MgZnSeTe (R3m)

MgZnSeTe was modelled from PbZnSeTe (R3m; itself made from InTe by substitution) by replacing Pb by Mg.

PBEsol: plane-wave DFT (VASP), gave the structure
PET-OMAD-S: machine-learned potential, relaxed for itself

Computing times, on virtual CPUs of a shared Intel Xeon server
Method | k-points | One run
PBEsol (VASP) | 11×11×11 | 63 s on 1 CPU
PET-OMAD-S | n/a | under 1 s on 1 CPU
One run is the wall time to compute the 4-atom cell from scratch, at fixed geometry with those k-points, plus any analysis of its bands, orbitals and charges, which differs between methods.

A machine-learned potential finds that this structure, once disturbed, distorts and gains at least 226 meV per atom. The Fermi velocity is from interpolated bands, which at times puts it 10 to 20% too low. The density of states is a broadened average over interpolated bands, and can be 20% or more from the value at the Fermi level itself.

Trigonal, R3m (No. 160, hexagonal axes), with a = 3.937 Å, c = 19.540 Å
Zn 3a (0, 0, 0.4965)
Se 3a (0, 0, 0.7509)
Te 3a (0, 0, 0.2438)
Mg 3a (0, 0, 0.0088)

Formation energy (eV/atom): PBEsol gives −0.611, PET-OMAD-S gives −0.625
Volume per atom (Å³): PBEsol gives 21.86, PET-OMAD-S gives 21.82
Density of states at E_F (states/eV per atom): PBEsol gives 0.18
Highest phonon at Γ (cm⁻¹): PET-OMAD-S gives 242
Mean Fermi velocity (10⁵ m/s): PBEsol gives 4.6

It has no band gap in PBEsol, and the states at the Fermi level are mainly Te p.

At 0 K, local-orbital PBEsol in the program SIESTA finds no imaginary vibration at the zone centre, though PET-OMAD-S finds almost no stiffness against one strain.